Relaxed structures from a DFT study of interstitial As in Ga2O3 (R-3c)

They can include metastable forms and reference structures, such as a clean host or a free molecule. Learned potentials proposed many of the starting structures, and made any amorphous part.

A periodic cell (AsGa32O48, charge +3), relaxed in HSE06:
81
Lattice="-4.9855 -8.6352 0 -9.971 0 0 -4.9855 -2.8784 -8.9624" pbc="T T T"
Ga -7.479 -4.32 -8.942
Ga -14.998 -8.655 -8.628
Ga -9.936 -8.664 -8.628
Ga -12.459 -4.275 -8.628
O -13.96 -10.064 -7.862
O -11.746 -8.68 -7.893
O -14.11 -7.075 -7.893
O -9.234 -7.059 -7.86
O -11.538 -5.836 -7.896
O -14.197 -4.468 -7.858
O -8.976 -10.082 -7.828
O -16.704 -8.774 -7.828
O -6.585 -5.664 -7.774
O -9.085 -4.419 -7.771
O -6.762 -2.875 -7.769
O -11.711 -2.734 -7.827
Ga -7.504 -7.244 -7.044
Ga -4.933 -2.88 -7.042
Ga -9.998 -2.835 -7.043
Ga -12.464 -7.199 -6.8
Ga -17.45 -10.076 -6.404
Ga -12.486 -9.998 -6.423
Ga -14.876 -5.78 -6.422
Ga -10.029 -5.82 -6.421
Ga -7.479 -4.319 -6.333
O -8.272 -5.967 -5.713
O -5.658 -4.188 -5.714
O -8.507 -2.809 -5.713
O -15.719 -10.189 -5.595
O -10.751 -10.204 -5.63
O -8.248 -8.524 -5.594
O -15.921 -7.18 -5.631
O -10.721 -4.217 -5.632
O -13.426 -2.884 -5.593
O -13.227 -8.494 -5.549
O -10.963 -7.213 -5.548
O -13.202 -5.894 -5.548
Ga -9.985 -8.657 -4.764
Ga -14.966 -8.617 -4.764
Ga -12.441 -4.322 -4.764
Ga -7.5 -7.25 -4.231
Ga -4.929 -2.872 -4.23
Ga -10.006 -2.835 -4.23
Ga -12.464 -7.197 -4.042
As -7.478 -4.319 -3.909
O -6.483 -8.632 -3.389
O -9.212 -7.292 -3.361
O -4.034 -4.334 -3.362
O -11.711 -3.022 -3.389
O -9.188 -1.327 -3.361
O -4.241 -1.3 -3.388
O -11.484 -8.66 -3.318
O -14.22 -7.314 -3.317
O -11.688 -5.616 -3.317
O -6.762 -5.762 -3.192
O -9.086 -4.217 -3.192
O -6.586 -2.976 -3.192
Ga -2.493 -1.44 -2.685
Ga -9.966 -5.771 -2.462
Ga -4.977 -5.747 -2.462
Ga -7.493 -1.439 -2.462
Ga -14.948 -8.617 -1.948
Ga -9.994 -8.64 -1.948
Ga -12.451 -4.338 -1.948
O -8.234 -8.763 -1.184
O -3.256 -2.754 -1.184
O -10.948 -1.445 -1.184
O -13.218 -8.77 -1.107
O -10.728 -7.068 -1.108
O -13.447 -5.76 -1.106
O -5.753 -7.11 -1.033
O -8.484 -5.777 -1.046
O -5.713 -4.465 -1.048
O -10.755 -4.423 -1.035
O -8.24 -2.721 -1.048
O -5.928 -1.431 -1.032
Ga -7.478 -4.319 -0.587
Ga -7.511 -7.252 -0.307
Ga -12.464 -7.198 -0.302
Ga -4.925 -2.882 -0.306
Ga -10.003 -2.827 -0.306

A periodic cell (AsGa32O48, charge +2, net moment 1 μB), relaxed in HSE06:
81
Lattice="-4.9855 -8.6352 0 -9.971 0 0 -4.9855 -2.8784 -8.9624" pbc="T T T"
Ga -7.479 -4.32 -8.735
Ga -14.974 -8.685 -8.644
Ga -9.921 -8.628 -8.644
Ga -12.496 -4.28 -8.643
O -8.973 -10.064 -7.855
O -16.691 -8.785 -7.855
O -11.743 -8.632 -7.945
O -14.071 -7.1 -7.945
O -11.578 -5.854 -7.945
O -6.489 -5.742 -7.851
O -6.742 -2.75 -7.85
O -11.727 -2.739 -7.855
O -13.975 -10.097 -7.833
O -9.198 -7.056 -7.832
O -9.203 -4.463 -7.85
O -14.218 -4.437 -7.831
Ga -7.455 -7.224 -7.069
Ga -10.006 -2.888 -7.068
Ga -4.974 -2.846 -7.069
Ga -12.464 -7.198 -6.8
Ga -12.485 -10.048 -6.462
Ga -14.921 -5.756 -6.462
Ga -9.988 -5.792 -6.462
Ga -17.45 -10.076 -6.424
O -10.727 -10.154 -5.706
O -15.891 -7.225 -5.705
O -8.24 -5.952 -5.683
O -10.777 -4.22 -5.709
O -5.687 -4.165 -5.682
O -8.511 -2.846 -5.681
O -15.717 -10.205 -5.613
O -13.205 -8.527 -5.574
O -8.236 -8.515 -5.613
O -10.945 -7.177 -5.572
O -13.242 -5.896 -5.573
O -13.44 -2.878 -5.612
Ga -7.48 -4.321 -5.438
Ga -14.954 -8.631 -4.784
Ga -9.978 -8.639 -4.784
Ga -12.46 -4.326 -4.784
Ga -7.489 -7.281 -4.242
Ga -10.038 -2.829 -4.242
Ga -4.908 -2.848 -4.242
Ga -12.464 -7.198 -4.086
O -6.542 -5.847 -3.451
O -9.273 -4.367 -3.452
O -6.481 -8.662 -3.394
O -11.458 -8.607 -3.351
O -9.195 -7.301 -3.363
O -4.034 -4.315 -3.364
O -11.736 -3.01 -3.393
O -6.621 -2.744 -3.45
O -9.205 -1.339 -3.363
O -4.217 -1.283 -3.393
O -14.186 -7.364 -3.349
O -11.748 -5.622 -3.35
As -7.48 -4.32 -2.977
Ga -2.493 -1.441 -2.585
Ga -10.043 -5.807 -2.49
Ga -4.909 -5.797 -2.49
Ga -7.484 -1.357 -2.491
Ga -9.968 -8.65 -1.961
Ga -14.97 -8.635 -1.961
Ga -12.455 -4.31 -1.961
O -8.242 -8.797 -1.148
O -13.232 -8.75 -1.13
O -10.739 -7.091 -1.13
O -5.732 -7.084 -1.091
O -13.422 -5.759 -1.13
O -10.742 -4.454 -1.092
O -3.222 -2.746 -1.147
O -10.972 -1.421 -1.147
O -5.962 -1.426 -1.091
O -8.498 -5.84 -1.031
O -5.651 -4.445 -1.032
O -8.285 -2.678 -1.032
Ga -7.477 -4.32 -0.506
Ga -7.474 -7.281 -0.324
Ga -12.464 -7.199 -0.31
Ga -10.044 -2.844 -0.323
Ga -4.917 -2.836 -0.323

A periodic cell (AsGa32O48, charge +1), relaxed in HSE06:
81
Lattice="-4.9855 -8.6352 0 -9.971 0 0 -4.9855 -2.8784 -8.9624" pbc="T T T"
Ga -7.477 -4.32 -8.75
Ga -14.978 -8.653 -8.62
Ga -9.946 -8.649 -8.619
Ga -12.465 -4.292 -8.62
O -11.726 -8.731 -7.863
O -14.163 -7.068 -7.863
O -11.502 -5.791 -7.864
O -13.984 -10.077 -7.843
O -8.967 -10.076 -7.841
O -16.703 -8.784 -7.841
O -9.21 -7.074 -7.842
O -6.516 -5.727 -7.823
O -14.195 -4.439 -7.842
O -9.175 -4.445 -7.821
O -6.74 -2.782 -7.821
O -11.719 -2.729 -7.84
Ga -7.48 -7.225 -7.062
Ga -9.992 -2.864 -7.062
Ga -4.96 -2.868 -7.062
Ga -12.463 -7.198 -6.933
Ga -17.449 -10.077 -6.414
Ga -12.457 -10.015 -6.446
Ga -14.906 -5.796 -6.446
Ga -10.028 -5.784 -6.446
O -10.706 -10.168 -5.679
O -15.914 -7.235 -5.676
O -8.269 -5.974 -5.718
O -10.774 -4.195 -5.68
O -5.651 -4.179 -5.717
O -8.515 -2.808 -5.715
O -15.723 -10.195 -5.597
O -13.215 -8.503 -5.588
O -8.24 -8.525 -5.597
O -10.961 -7.196 -5.586
O -13.217 -5.9 -5.587
Ga -7.479 -4.321 -5.634
O -13.428 -2.877 -5.595
Ga -14.944 -8.633 -4.772
Ga -9.981 -8.629 -4.772
Ga -12.468 -4.333 -4.772
Ga -7.471 -7.299 -4.231
Ga -10.063 -2.836 -4.231
Ga -4.903 -2.823 -4.23
Ga -12.464 -7.198 -4.15
O -6.468 -8.691 -3.376
O -9.194 -7.289 -3.362
O -6.534 -5.961 -3.358
O -9.374 -4.32 -3.363
O -4.046 -4.319 -3.362
O -11.769 -3.007 -3.375
O -6.534 -2.678 -3.365
O -9.196 -1.346 -3.36
O -4.199 -1.256 -3.375
O -11.454 -8.584 -3.347
O -14.168 -7.378 -3.345
O -11.77 -5.628 -3.347
As -7.481 -4.322 -3.349
Ga -2.494 -1.441 -2.571
Ga -10.063 -5.803 -2.491
Ga -4.903 -5.815 -2.492
Ga -7.471 -1.342 -2.491
Ga -14.967 -8.647 -1.949
Ga -9.959 -8.641 -1.95
Ga -12.467 -4.307 -1.95
O -13.225 -8.753 -1.124
O -8.229 -8.776 -1.134
O -10.74 -7.082 -1.125
O -13.429 -5.763 -1.125
Ga -7.478 -4.32 -1.091
O -3.247 -2.745 -1.133
O -10.961 -1.444 -1.133
O -5.721 -7.11 -1.042
O -8.516 -5.831 -1.004
O -10.771 -4.451 -1.044
O -5.651 -4.465 -1.003
O -8.269 -2.667 -1.004
O -5.942 -1.404 -1.043
Ga -7.472 -7.26 -0.277
Ga -12.465 -7.198 -0.305
Ga -10.028 -2.857 -0.277
Ga -4.935 -2.844 -0.275

A periodic cell (AsGa32O48, net moment 1 μB), relaxed in HSE06:
81
Lattice="-4.9855 -8.6352 0 -9.971 0 0 -4.9855 -2.8784 -8.9624" pbc="T T T"
Ga -7.479 -4.32 -8.738
Ga -14.979 -8.655 -8.622
Ga -9.946 -8.648 -8.623
Ga -12.468 -4.291 -8.622
O -11.72 -8.737 -7.859
O -14.173 -7.069 -7.86
O -11.503 -5.784 -7.863
O -13.985 -10.078 -7.843
O -8.967 -10.076 -7.844
O -16.703 -8.784 -7.841
O -9.213 -7.073 -7.841
O -6.516 -5.735 -7.825
O -14.195 -4.44 -7.841
O -9.184 -4.444 -7.824
O -6.736 -2.777 -7.82
O -11.721 -2.728 -7.841
Ga -7.483 -7.226 -7.062
Ga -9.994 -2.863 -7.061
Ga -4.959 -2.869 -7.061
Ga -12.464 -7.198 -6.945
Ga -17.449 -10.077 -6.417
Ga -12.453 -10.017 -6.443
Ga -14.91 -5.798 -6.443
Ga -10.028 -5.78 -6.443
O -10.699 -10.169 -5.673
O -15.916 -7.24 -5.67
O -8.269 -5.984 -5.707
O -10.776 -4.19 -5.674
O -5.64 -4.176 -5.707
O -8.521 -2.801 -5.703
O -15.725 -10.193 -5.597
O -13.215 -8.502 -5.589
O -8.243 -8.529 -5.597
O -10.962 -7.196 -5.587
O -13.216 -5.902 -5.589
Ga -7.477 -4.32 -5.634
O -13.425 -2.876 -5.595
Ga -14.942 -8.634 -4.772
Ga -9.982 -8.626 -4.772
Ga -12.468 -4.334 -4.773
Ga -7.473 -7.302 -4.234
Ga -12.465 -7.197 -4.156
Ga -10.063 -2.834 -4.232
Ga -4.9 -2.822 -4.232
O -6.47 -8.692 -3.378
O -9.195 -7.292 -3.36
O -6.532 -5.971 -3.356
O -9.379 -4.323 -3.365
As -7.478 -4.322 -3.361
O -4.045 -4.32 -3.363
O -11.767 -3.005 -3.374
O -6.529 -2.669 -3.362
O -9.198 -1.343 -3.359
O -4.198 -1.257 -3.375
O -11.456 -8.582 -3.348
O -14.167 -7.378 -3.344
O -11.771 -5.63 -3.345
Ga -2.493 -1.441 -2.565
Ga -10.064 -5.805 -2.488
Ga -4.901 -5.816 -2.489
Ga -7.472 -1.337 -2.489
Ga -14.967 -8.649 -1.948
Ga -9.956 -8.641 -1.949
Ga -12.468 -4.306 -1.949
O -13.225 -8.75 -1.125
O -8.225 -8.777 -1.133
O -10.742 -7.085 -1.126
O -13.423 -5.763 -1.123
O -10.771 -4.455 -1.05
Ga -7.478 -4.319 -1.088
O -3.246 -2.743 -1.134
O -10.962 -1.444 -1.13
O -5.717 -7.111 -1.048
O -8.521 -5.838 -1.011
O -5.641 -4.467 -1.016
O -8.273 -2.657 -1.016
O -5.945 -1.399 -1.048
Ga -7.468 -7.259 -0.277
Ga -12.464 -7.198 -0.303
Ga -10.028 -2.86 -0.278
Ga -4.94 -2.842 -0.278

A periodic cell (AsGa32O48, charge -3), relaxed in HSE06:
81
Lattice="-4.9855 -8.6352 0 -9.971 0 0 -4.9855 -2.8784 -8.9624" pbc="T T T"
Ga -14.954 -8.648 -8.597
Ga -9.981 -8.611 -8.622
Ga -12.458 -4.325 -8.629
Ga -7.354 -4.212 -8.429
O -11.796 -10.969 -8.22
O -6.484 -6.003 -7.971
O -9.207 -7.06 -7.85
O -8.998 -10.069 -7.811
O -16.71 -8.817 -7.831
O -11.685 -8.586 -7.829
O -14.18 -7.056 -7.776
O -11.443 -5.72 -7.826
O -14.19 -4.426 -7.833
O -9.173 -4.399 -7.783
O -11.738 -2.766 -7.8
O -14.127 -10.044 -7.72
Ga -5.085 -2.817 -7.068
Ga -7.508 -7.276 -6.996
Ga -12.446 -7.14 -6.968
Ga -10.021 -2.86 -6.964
O -6.513 -3.988 -6.715
Ga -12.502 -9.992 -6.647
Ga -14.988 -5.796 -6.562
Ga -17.477 -10.123 -6.364
Ga -10.031 -5.771 -6.42
O -10.794 -10.219 -5.655
O -8.3 -8.578 -5.59
O -13.222 -8.518 -5.597
O -16.056 -7.411 -5.602
O -10.916 -7.237 -5.595
O -8.337 -5.991 -5.633
O -13.047 -5.897 -5.577
O -10.714 -4.195 -5.566
O -13.44 -2.908 -5.586
O -8.537 -2.761 -5.574
O -15.765 -10.227 -5.534
Ga -7.632 -4.303 -5.157
Ga -14.935 -8.673 -4.771
Ga -10.008 -8.682 -4.795
Ga -12.433 -4.297 -4.668
As -5.575 -4.969 -4.533
Ga -12.416 -7.176 -4.189
Ga -7.492 -7.242 -4.133
Ga -9.922 -2.861 -4.132
Ga -4.982 -2.829 -4.068
O -11.475 -8.644 -3.357
O -9.276 -7.349 -3.39
O -11.614 -5.661 -3.352
O -8.954 -4.331 -3.371
O -4.215 -1.3 -3.355
O -6.457 -8.684 -3.312
O -14.096 -7.408 -3.328
O -11.563 -2.924 -3.276
O -9.181 -1.312 -3.304
O -3.662 -4.151 -3.13
O -6.698 -2.876 -3.129
O -7.058 -6.142 -2.677
Ga -9.93 -5.757 -2.525
Ga -4.875 -5.781 -2.479
Ga -7.467 -1.38 -2.467
Ga -2.477 -1.442 -2.459
Ga -9.986 -8.608 -1.955
Ga -7.444 -4.3 -2.026
Ga -14.901 -8.667 -1.949
Ga -12.392 -4.258 -1.786
O -8.25 -8.705 -1.254
O -13.178 -8.778 -1.08
O -10.744 -7.083 -1.104
O -5.477 -7.066 -1.085
O -13.362 -5.733 -1.051
O -10.679 -4.449 -1.124
O -5.693 -4.421 -1.108
O -8.575 -5.671 -0.957
O -8.231 -2.77 -1.044
O -3.187 -2.655 -1.018
O -10.913 -1.391 -1.022
O -5.912 -1.382 -1.026
Ga -7.369 -7.103 -0.825
Ga -12.444 -7.195 -0.254
Ga -9.959 -2.886 -0.315
Ga -4.929 -2.838 -0.286

A periodic cell (AsGa32O48, charge -1), relaxed in HSE06:
81
Lattice="-4.9855 -8.6352 0 -9.971 0 0 -4.9855 -2.8784 -8.9624" pbc="T T T"
Ga -10.032 -8.51 -8.723
Ga -7.521 -4.329 -8.723
Ga -14.937 -8.607 -8.648
Ga -12.435 -4.247 -8.381
O -9.053 -9.943 -8.194
O -14.299 -4.491 -8.042
O -11.566 -2.613 -7.972
O -16.686 -8.616 -7.863
O -9.222 -7.003 -7.859
O -6.522 -5.711 -7.874
O -6.798 -2.733 -7.899
O -13.963 -10.037 -7.828
O -11.715 -8.732 -7.842
O -14.21 -7.053 -7.813
O -11.487 -5.772 -7.796
O -9.216 -4.427 -7.85
Ga -5.022 -2.799 -7.581
Ga -12.491 -7.214 -6.953
Ga -7.496 -7.055 -7.018
Ga -9.912 -2.871 -7.001
Ga -12.419 -10.067 -6.368
Ga -17.153 -9.725 -6.438
Ga -9.952 -5.773 -6.412
Ga -14.948 -5.73 -6.377
O -12.745 -3.986 -6.276
As -3.72 -2.593 -5.798
O -15.562 -10.172 -5.597
O -13.21 -8.566 -5.557
O -8.252 -8.334 -5.595
O -15.929 -7.21 -5.593
O -10.945 -7.172 -5.568
O -8.225 -5.856 -5.608
O -8.396 -2.869 -5.598
O -13.282 -6.132 -5.474
O -5.8 -4.321 -5.493
O -10.484 -4.231 -5.487
O -10.842 -10.035 -5.429
Ga -7.493 -4.33 -4.776
Ga -14.918 -8.605 -4.742
Ga -9.971 -8.583 -4.713
Ga -12.249 -4.6 -4.676
Ga -7.472 -7.181 -4.179
Ga -9.918 -2.879 -4.155
Ga -12.483 -7.32 -4.131
Ga -5.074 -2.941 -4.026
O -6.521 -8.667 -3.402
O -11.712 -3.037 -3.404
O -14.223 -7.379 -3.314
O -9.201 -7.304 -3.334
O -11.674 -5.73 -3.313
O -6.738 -5.649 -3.307
O -3.979 -4.377 -3.327
O -8.972 -4.331 -3.324
O -6.758 -3.007 -3.283
O -9.212 -1.329 -3.318
O -4.273 -1.262 -3.255
O -11.513 -8.624 -3.222
Ga -2.517 -1.442 -2.58
Ga -9.944 -5.765 -2.505
Ga -4.985 -5.784 -2.549
Ga -7.506 -1.448 -2.395
Ga -14.991 -8.641 -1.948
Ga -9.995 -8.633 -1.882
Ga -12.483 -4.283 -1.931
Ga -7.489 -4.321 -1.933
O -5.828 -7.074 -1.186
O -13.426 -5.715 -1.201
O -11.001 -1.447 -1.171
O -13.267 -8.773 -1.096
O -8.258 -8.744 -1.102
O -10.718 -7.018 -1.11
O -8.475 -5.735 -1.092
O -10.741 -4.424 -1.138
O -5.746 -4.418 -1.113
O -8.232 -2.795 -1.119
O -3.286 -2.732 -1.135
O -5.993 -1.425 -1.05
Ga -12.491 -7.173 -0.38
Ga -9.96 -2.884 -0.353
Ga -7.518 -7.175 -0.298
Ga -5.023 -2.834 -0.282

A periodic cell (AsGa32O48, charge -2, net moment 1 μB), relaxed in HSE06:
81
Lattice="-4.9855 -8.6352 0 -9.971 0 0 -4.9855 -2.8784 -8.9624" pbc="T T T"
Ga -14.951 -8.664 -8.651
Ga -9.949 -8.624 -8.637
Ga -12.451 -4.333 -8.634
Ga -7.323 -4.266 -8.358
O -11.749 -11.058 -8.119
O -6.455 -5.987 -7.952
O -11.683 -8.657 -7.864
O -14.058 -10.053 -7.786
O -8.985 -10.08 -7.804
O -16.69 -8.814 -7.834
O -14.13 -7.113 -7.835
O -9.199 -7.068 -7.842
O -11.434 -5.738 -7.835
O -14.178 -4.459 -7.841
O -9.152 -4.41 -7.773
O -11.719 -2.766 -7.817
Ga -7.498 -7.276 -6.994
Ga -12.398 -7.19 -6.995
Ga -10.002 -2.852 -6.992
Ga -5.023 -2.853 -7.032
Ga -12.473 -10.039 -6.556
Ga -14.882 -5.936 -6.569
O -6.483 -3.962 -6.588
Ga -17.469 -10.111 -6.377
Ga -10.027 -5.769 -6.431
O -10.76 -10.184 -5.618
O -8.266 -8.564 -5.579
O -13.214 -8.529 -5.59
O -16.006 -7.394 -5.621
O -10.919 -7.235 -5.606
O -8.341 -5.998 -5.618
O -13.063 -5.932 -5.612
O -10.729 -4.194 -5.576
O -13.426 -2.903 -5.596
O -8.568 -2.746 -5.573
O -15.761 -10.22 -5.55
Ga -7.784 -4.311 -5.016
Ga -14.935 -8.675 -4.76
Ga -9.977 -8.638 -4.78
As -5.622 -4.817 -4.775
Ga -12.464 -4.314 -4.699
Ga -12.436 -7.184 -4.188
Ga -7.462 -7.23 -4.126
Ga -10.005 -2.828 -4.138
Ga -5.024 -2.754 -4.052
O -9.234 -7.32 -3.375
O -11.639 -5.653 -3.367
O -8.985 -4.298 -3.388
O -6.472 -8.673 -3.309
O -11.473 -8.617 -3.342
O -14.15 -7.341 -3.348
O -11.656 -2.949 -3.289
O -9.215 -1.292 -3.306
O -4.208 -1.275 -3.326
O -3.778 -4.271 -3.144
O -6.719 -2.86 -3.135
O -6.867 -5.962 -2.866
Ga -9.946 -5.75 -2.548
Ga -4.933 -5.768 -2.485
Ga -7.487 -1.359 -2.467
Ga -2.485 -1.424 -2.412
Ga -7.428 -4.282 -1.995
Ga -14.94 -8.636 -1.932
Ga -9.972 -8.602 -1.93
Ga -12.425 -4.292 -1.82
O -8.247 -8.692 -1.205
O -13.201 -8.766 -1.093
O -10.738 -7.066 -1.109
O -5.577 -7.062 -1.073
O -8.521 -5.698 -1.055
O -10.684 -4.455 -1.143
O -5.69 -4.412 -1.101
O -8.236 -2.765 -1.06
O -13.383 -5.762 -1.042
O -3.192 -2.692 -1.033
O -10.927 -1.397 -1.027
O -5.918 -1.379 -1.024
Ga -7.42 -7.127 -0.555
Ga -12.443 -7.205 -0.252
Ga -9.963 -2.881 -0.338
Ga -4.922 -2.84 -0.29

A periodic cell (AsGa32O48, net moment 1 μB), relaxed in HSE06:
81
Lattice="-4.9855 -8.6352 0 -9.971 0 0 -4.9855 -2.8784 -8.9624" pbc="T T T"
Ga -14.917 -8.607 -8.706
Ga -9.956 -8.626 -8.662
Ga -12.492 -4.269 -8.567
Ga -7.498 -4.291 -8.643
O -14.313 -4.489 -8.007
O -8.971 -10.078 -7.879
O -13.949 -10.044 -7.869
O -11.688 -8.749 -7.865
O -16.68 -8.59 -7.945
O -14.195 -7.069 -7.855
O -9.249 -7.026 -7.864
O -6.52 -5.721 -7.859
O -11.621 -2.638 -7.944
O -11.52 -5.726 -7.799
O -9.232 -4.425 -7.838
O -6.721 -2.736 -7.834
Ga -4.997 -2.905 -7.066
Ga -12.471 -7.227 -7.02
Ga -7.518 -7.06 -7.024
Ga -9.93 -2.849 -7.031
Ga -17.239 -9.775 -6.668
Ga -14.956 -5.755 -6.462
Ga -12.445 -10.088 -6.421
Ga -9.978 -5.751 -6.428
O -13.214 -3.678 -6.2
O -15.554 -10.147 -5.69
O -8.265 -8.309 -5.652
O -10.72 -10.176 -5.633
O -13.197 -8.567 -5.593
O -15.931 -7.179 -5.61
O -10.956 -7.189 -5.599
O -13.274 -6.104 -5.574
O -8.24 -5.816 -5.629
O -5.743 -4.189 -5.605
O -8.437 -2.886 -5.604
O -10.683 -4.208 -5.546
As -13.154 -2.327 -5.033
Ga -14.94 -8.613 -4.783
Ga -9.977 -8.612 -4.77
Ga -12.376 -4.674 -4.793
Ga -7.49 -4.318 -4.791
Ga -12.486 -7.331 -4.17
Ga -7.486 -7.183 -4.202
Ga -9.954 -2.875 -4.18
Ga -5.093 -2.984 -4.011
O -6.524 -8.648 -3.389
O -9.216 -7.289 -3.375
O -6.722 -5.626 -3.368
O -8.983 -4.323 -3.364
O -11.497 -8.674 -3.337
O -14.215 -7.375 -3.339
O -11.719 -5.72 -3.348
O -3.993 -4.438 -3.321
O -6.773 -3.012 -3.328
O -9.219 -1.317 -3.346
O -11.617 -3.008 -3.219
O -4.276 -1.198 -3.196
Ga -9.961 -5.752 -2.561
Ga -5.01 -5.811 -2.515
Ga -7.505 -1.445 -2.468
Ga -2.491 -1.406 -2.441
Ga -14.976 -8.653 -1.961
Ga -9.976 -8.62 -1.889
Ga -12.484 -4.308 -1.927
Ga -7.492 -4.327 -1.933
O -13.245 -8.778 -1.118
O -8.233 -8.738 -1.06
O -5.747 -7.077 -1.131
O -10.725 -7.043 -1.147
O -13.446 -5.762 -1.109
O -8.453 -5.76 -1.131
O -10.722 -4.451 -1.147
O -5.753 -4.442 -1.122
O -8.239 -2.77 -1.135
O -3.281 -2.748 -1.107
O -10.986 -1.411 -1.119
O -6.002 -1.428 -1.073
Ga -12.469 -7.213 -0.4
Ga -9.983 -2.876 -0.362
Ga -7.467 -7.174 -0.284
Ga -5.024 -2.865 -0.287

A periodic cell (AsGa32O48, charge +5), relaxed in DD-RSH-CAM:
81
Lattice="-4.9855 -8.6352 0 -9.971 0 0 -4.9855 -2.8784 -8.9624" pbc="T T T"
Ga -9.905 -2.903 -8.956
As -7.366 -4.368 -8.787
Ga -9.905 -8.684 -8.656
Ga -14.911 -8.591 -8.61
Ga -12.466 -4.385 -8.616
O -16.646 -8.819 -7.858
O -6.569 -5.689 -7.931
O -8.986 -4.328 -7.935
O -6.698 -2.944 -7.941
O -14.057 -10.193 -7.827
O -8.905 -10.144 -7.843
O -11.688 -8.869 -7.824
O -14.17 -7.053 -7.808
O -9.18 -7.076 -7.835
O -11.38 -5.766 -7.839
O -14.171 -4.513 -7.819
O -11.466 -2.898 -7.82
Ga -12.416 -7.229 -7.015
Ga -7.444 -7.215 -7.013
Ga -4.919 -2.952 -7.007
Ga -9.936 -2.865 -6.524
Ga -17.417 -10.08 -6.417
Ga -12.431 -10.067 -6.355
Ga -9.946 -5.851 -6.359
Ga -14.844 -5.78 -6.329
O -10.679 -10.295 -5.694
O -13.236 -8.535 -5.628
O -8.183 -8.511 -5.645
O -10.941 -7.273 -5.64
O -15.914 -7.195 -5.639
O -13.123 -5.921 -5.574
O -8.2 -5.89 -5.618
O -5.682 -4.232 -5.584
O -13.356 -2.929 -5.624
O -15.744 -10.206 -5.462
O -10.628 -4.281 -5.5
O -8.369 -2.855 -5.487
Ga -9.926 -8.711 -5.036
Ga -14.936 -8.616 -4.751
Ga -12.408 -4.352 -4.744
Ga -7.409 -4.364 -4.746
Ga -12.436 -7.213 -4.186
Ga -7.437 -7.192 -4.202
Ga -4.945 -2.962 -4.197
Ga -9.9 -2.918 -3.925
O -11.521 -8.749 -3.491
O -4.146 -1.352 -3.478
O -14.162 -7.351 -3.357
O -9.184 -7.327 -3.416
O -6.478 -8.623 -3.327
O -11.631 -5.693 -3.309
O -6.676 -5.652 -3.349
O -8.904 -4.35 -3.29
O -3.925 -4.327 -3.323
O -11.653 -3.069 -3.291
O -6.646 -3.019 -3.316
O -9.22 -1.32 -3.256
Ga -2.436 -1.471 -2.696
Ga -9.888 -5.785 -2.523
Ga -4.93 -5.771 -2.545
Ga -7.48 -1.49 -2.531
Ga -10.01 -8.692 -2.423
Ga -14.884 -8.622 -1.937
Ga -12.382 -4.378 -1.938
Ga -7.414 -4.36 -1.936
O -13.138 -8.82 -1.074
O -10.669 -7.296 -1.113
O -5.656 -7.101 -1.097
O -13.398 -5.758 -1.109
O -8.441 -5.805 -1.072
O -10.663 -4.501 -1.081
O -5.7 -4.515 -1.101
O -8.143 -2.768 -1.089
O -3.172 -2.677 -1.051
O -10.981 -1.475 -1.065
O -5.728 -1.396 -1.099
O -8.201 -8.785 -1.02
Ga -12.476 -7.189 -0.321
Ga -7.354 -7.152 -0.317
Ga -4.955 -3.007 -0.291
Ga -9.872 -2.931 -0.269

A periodic cell (AsGa32O48, charge +4, net moment 1 μB), relaxed in DD-RSH-CAM:
81
Lattice="-4.9855 -8.6352 0 -9.971 0 0 -4.9855 -2.8784 -8.9624" pbc="T T T"
Ga -14.985 -8.667 -8.621
Ga -9.931 -8.646 -8.622
Ga -12.476 -4.281 -8.62
O -11.748 -8.673 -7.896
O -14.106 -7.077 -7.893
O -11.54 -5.838 -7.895
O -13.946 -10.087 -7.82
O -8.977 -10.07 -7.83
O -16.695 -8.778 -7.828
O -9.222 -7.036 -7.819
O -6.61 -5.657 -7.775
O -14.223 -4.468 -7.818
O -9.068 -4.4 -7.774
O -6.754 -2.897 -7.774
O -11.72 -2.74 -7.829
Ga -7.484 -7.252 -7.033
Ga -4.936 -2.857 -7.034
Ga -10.016 -2.849 -7.033
Ga -12.465 -7.198 -6.782
Ga -7.48 -4.32 -6.488
Ga -17.449 -10.076 -6.419
Ga -12.491 -10.011 -6.398
Ga -14.885 -5.769 -6.398
Ga -10.017 -5.818 -6.397
O -15.702 -10.203 -5.606
O -10.741 -10.204 -5.643
O -8.245 -8.503 -5.605
O -15.927 -7.187 -5.641
O -8.253 -5.863 -5.638
O -10.725 -4.207 -5.644
O -5.759 -4.222 -5.636
O -13.446 -2.892 -5.605
O -8.427 -2.879 -5.636
O -13.223 -8.498 -5.545
O -10.963 -7.207 -5.542
O -13.208 -5.895 -5.544
Ga -9.989 -8.651 -4.76
Ga -14.959 -8.615 -4.76
Ga -12.443 -4.329 -4.76
Ga -7.505 -7.266 -4.239
Ga -4.912 -2.867 -4.239
Ga -10.018 -2.823 -4.239
Ga -12.464 -7.197 -4.034
As -7.477 -4.318 -3.923
O -6.481 -8.634 -3.403
O -9.206 -7.295 -3.358
O -4.035 -4.327 -3.36
O -11.713 -3.023 -3.402
O -9.193 -1.332 -3.358
O -4.24 -1.298 -3.402
O -11.484 -8.663 -3.313
O -14.221 -7.313 -3.311
O -6.746 -5.719 -3.279
O -11.686 -5.615 -3.312
O -9.058 -4.253 -3.281
O -6.63 -2.982 -3.281
Ga -2.493 -1.44 -2.706
Ga -9.967 -5.788 -2.444
Ga -4.961 -5.741 -2.445
Ga -7.506 -1.429 -2.444
Ga -14.951 -8.611 -1.949
Ga -9.998 -8.646 -1.949
Ga -12.444 -4.338 -1.949
O -8.231 -8.755 -1.192
O -3.264 -2.757 -1.191
O -10.942 -1.453 -1.191
O -13.227 -8.775 -1.093
O -10.72 -7.074 -1.093
O -5.763 -7.093 -1.057
O -13.446 -5.75 -1.093
O -10.735 -4.423 -1.058
O -5.938 -1.448 -1.056
O -8.482 -5.775 -1.032
O -5.717 -4.463 -1.034
O -8.236 -2.727 -1.033
Ga -7.478 -4.322 -0.527
Ga -12.464 -7.199 -0.298
Ga -7.508 -7.248 -0.298
Ga -4.931 -2.882 -0.298
Ga -9.998 -2.833 -0.298
Ga -2.493 -1.443 -0.044
